Relaxed structures: Ba3ScSn2O9

In Ba3ScSn2O9, one O atom in 18 (next to 2 Sn) was replaced by C, F or S. All runs used one cell of 30 atoms, in which the atoms and the lattice relaxed.

C substituting for O (next to 2 Sn) in Ba3ScSn2O9 (P-3m1), 1 in 18, relaxed in r2SCAN:
{"group": "C2/m", "cell": {"a": 10.334, "b": 5.897, "c": 14.267, "beta": 90.62}, "sites": [["Ba", "2a", 0, 0, 0], ["Ba", "2c", 0, 0, 0.5], ["Ba", "4i", 0.1633, 0.5, 0.3371], ["Ba", "4i", 0.1713, 0.5, 0.8242], ["C", "2b", 0, 0.5, 0], ["O", "2d", 0, 0.5, 0.5], ["O", "4e", 0.25, 0.25, 0], ["O", "4f", 0.25, 0.25, 0.5], ["O", "4i", 0.17, 0, 0.3279], ["O", "4i", 0.1736, 0, 0.8273], ["O", "8j", 0.0663, 0.2597, 0.1528], ["O", "8j", 0.0824, 0.2531, 0.6653], ["Sc", "4i", 0.0066, 0, 0.7462], ["Sn", "4i", 0.1666, 0.5, 0.584], ["Sn", "4i", 0.1779, 0.5, 0.0861]]}

C substituting for O (next to 2 Sn) in Ba3ScSn2O9 (P-3m1), 1 in 18, relaxed in PBEsol:
{"group": "C2/m", "cell": {"a": 10.27, "b": 5.861, "c": 14.243, "beta": 90.51}, "sites": [["Ba", "2a", 0, 0, 0], ["Ba", "2c", 0, 0, 0.5], ["Ba", "4i", 0.1641, 0.5, 0.3378], ["Ba", "4i", 0.1696, 0.5, 0.8237], ["C", "2b", 0, 0.5, 0], ["O", "2d", 0, 0.5, 0.5], ["O", "4e", 0.25, 0.25, 0], ["O", "4f", 0.25, 0.25, 0.5], ["O", "4i", 0.1708, 0, 0.3271], ["O", "4i", 0.1733, 0, 0.8263], ["O", "8j", 0.0661, 0.2569, 0.1545], ["O", "8j", 0.0809, 0.2521, 0.6654], ["Sc", "4i", 0.005, 0, 0.7466], ["Sn", "4i", 0.1661, 0.5, 0.5844], ["Sn", "4i", 0.1767, 0.5, 0.0875]]}

C substituting for O (next to 2 Sn) in Ba3ScSn2O9 (P-3m1), 1 in 18, relaxed in HSE06:
{"group": "C2/m", "cell": {"a": 10.368, "b": 5.89, "c": 14.167, "beta": 90.66}, "sites": [["Ba", "2a", 0, 0, 0], ["Ba", "2c", 0, 0, 0.5], ["Ba", "4i", 0.1627, 0.5, 0.3385], ["Ba", "4i", 0.1704, 0.5, 0.8253], ["C", "2b", 0, 0.5, 0], ["O", "2d", 0, 0.5, 0.5], ["O", "4e", 0.25, 0.25, 0], ["O", "4f", 0.25, 0.25, 0.5], ["O", "4i", 0.1708, 0, 0.3258], ["O", "4i", 0.1781, 0, 0.8238], ["O", "8j", 0.0584, 0.2655, 0.1457], ["O", "8j", 0.0805, 0.2536, 0.6655], ["Sc", "4i", 0.008, 0, 0.7466], ["Sn", "4i", 0.1665, 0.5, 0.5849], ["Sn", "4i", 0.1798, 0.5, 0.0851]]}

F substituting for O (next to 2 Sn) in Ba3ScSn2O9 (P-3m1), 1 in 18, relaxed in r2SCAN:
{"group": "C2/m", "cell": {"a": 10.239, "b": 5.841, "c": 14.402, "beta": 90.89}, "sites": [["Ba", "2a", 0, 0, 0], ["Ba", "2c", 0, 0, 0.5], ["Ba", "4i", 0.1621, 0.5, 0.1731], ["Ba", "4i", 0.1697, 0.5, 0.6654], ["F", "2b", 0, 0.5, 0], ["O", "2d", 0, 0.5, 0.5], ["O", "4e", 0.25, 0.25, 0], ["O", "4f", 0.25, 0.25, 0.5], ["O", "4i", 0.1599, 0, 0.167], ["O", "4i", 0.1738, 0, 0.6675], ["O", "8j", 0.0794, 0.252, 0.335], ["O", "8j", 0.0847, 0.2546, 0.8382], ["Sc", "4i", 0.0054, 0, 0.7491], ["Sn", "4i", 0.1647, 0.5, 0.4162], ["Sn", "4i", 0.1804, 0.5, 0.9102]]}

F substituting for O (next to 2 Sn) in Ba3ScSn2O9 (P-3m1), 1 in 18, relaxed in PBEsol:
{"group": "C2/m", "cell": {"a": 10.196, "b": 5.819, "c": 14.345, "beta": 90.87}, "sites": [["Ba", "2a", 0, 0, 0], ["Ba", "2c", 0, 0, 0.5], ["Ba", "4i", 0.1621, 0.5, 0.1734], ["Ba", "4i", 0.1697, 0.5, 0.6652], ["F", "2b", 0, 0.5, 0], ["O", "2d", 0, 0.5, 0.5], ["O", "4e", 0.25, 0.25, 0], ["O", "4f", 0.25, 0.25, 0.5], ["O", "4i", 0.1598, 0, 0.1679], ["O", "4i", 0.1736, 0, 0.6684], ["O", "8j", 0.0787, 0.251, 0.3347], ["O", "8j", 0.0835, 0.2535, 0.8379], ["Sc", "4i", 0.0055, 0, 0.7492], ["Sn", "4i", 0.1646, 0.5, 0.4157], ["Sn", "4i", 0.18, 0.5, 0.9098]]}

F substituting for O (next to 2 Sn) in Ba3ScSn2O9 (P-3m1), 1 in 18, relaxed in HSE06:
{"group": "C2/m", "cell": {"a": 10.23, "b": 5.824, "c": 14.374, "beta": 91.02}, "sites": [["Ba", "2a", 0, 0, 0], ["Ba", "2c", 0, 0, 0.5], ["Ba", "4i", 0.1619, 0.5, 0.1736], ["Ba", "4i", 0.1698, 0.5, 0.6648], ["F", "2b", 0, 0.5, 0], ["O", "2d", 0, 0.5, 0.5], ["O", "4e", 0.25, 0.25, 0], ["O", "4f", 0.25, 0.25, 0.5], ["O", "4i", 0.1592, 0, 0.1667], ["O", "4i", 0.1745, 0, 0.6676], ["O", "8j", 0.0791, 0.2521, 0.335], ["O", "8j", 0.0853, 0.255, 0.838], ["Sc", "4i", 0.0062, 0, 0.7491], ["Sn", "4i", 0.1646, 0.5, 0.4162], ["Sn", "4i", 0.1814, 0.5, 0.9099]]}

S substituting for O (next to 2 Sn) in Ba3ScSn2O9 (P-3m1), 1 in 18, relaxed in r2SCAN:
{"group": "C2/m", "cell": {"a": 10.314, "b": 5.89, "c": 14.678, "beta": 91.76}, "sites": [["Ba", "2a", 0, 0, 0], ["Ba", "2c", 0, 0, 0.5], ["Ba", "4i", 0.1601, 0.5, 0.1838], ["Ba", "4i", 0.1719, 0.5, 0.6609], ["O", "2d", 0, 0.5, 0.5], ["O", "4e", 0.25, 0.25, 0], ["O", "4f", 0.25, 0.25, 0.5], ["O", "4i", 0.1422, 0, 0.1634], ["O", "4i", 0.1735, 0, 0.6599], ["O", "8j", 0.0797, 0.2519, 0.3367], ["O", "8j", 0.1059, 0.2535, 0.8244], ["S", "2b", 0, 0.5, 0], ["Sc", "4i", 0.0125, 0, 0.7444], ["Sn", "4i", 0.1634, 0.5, 0.4182], ["Sn", "4i", 0.1917, 0.5, 0.902]]}

S substituting for O (next to 2 Sn) in Ba3ScSn2O9 (P-3m1), 1 in 18, relaxed in PBEsol:
{"group": "C2/m", "cell": {"a": 10.257, "b": 5.864, "c": 14.631, "beta": 91.77}, "sites": [["Ba", "2a", 0, 0, 0], ["Ba", "2c", 0, 0, 0.5], ["Ba", "4i", 0.1598, 0.5, 0.1843], ["Ba", "4i", 0.1718, 0.5, 0.6604], ["O", "2d", 0, 0.5, 0.5], ["O", "4e", 0.25, 0.25, 0], ["O", "4f", 0.25, 0.25, 0.5], ["O", "4i", 0.1394, 0, 0.1628], ["O", "4i", 0.1725, 0, 0.6599], ["O", "8j", 0.0797, 0.2509, 0.336], ["O", "8j", 0.107, 0.2526, 0.8232], ["S", "2b", 0, 0.5, 0], ["Sc", "4i", 0.0127, 0, 0.7443], ["Sn", "4i", 0.1634, 0.5, 0.4177], ["Sn", "4i", 0.1923, 0.5, 0.9013]]}

S substituting for O (next to 2 Sn) in Ba3ScSn2O9 (P-3m1), 1 in 18, relaxed in HSE06:
{"group": "C2/m", "cell": {"a": 10.223, "b": 5.879, "c": 14.763, "beta": 91.96}, "sites": [["Ba", "2a", 0, 0, 0], ["Ba", "2c", 0, 0, 0.5], ["Ba", "4i", 0.1571, 0.5, 0.1885], ["Ba", "4i", 0.1722, 0.5, 0.6579], ["O", "2d", 0, 0.5, 0.5], ["O", "4e", 0.25, 0.25, 0], ["O", "4f", 0.25, 0.25, 0.5], ["O", "4i", 0.137, 0, 0.1618], ["O", "4i", 0.1746, 0, 0.6594], ["O", "8j", 0.0791, 0.2521, 0.337], ["O", "8j", 0.1086, 0.2535, 0.8231], ["S", "2b", 0, 0.5, 0], ["Sc", "4i", 0.0149, 0, 0.7427], ["Sn", "4i", 0.1631, 0.5, 0.4185], ["Sn", "4i", 0.1938, 0.5, 0.8972]]}
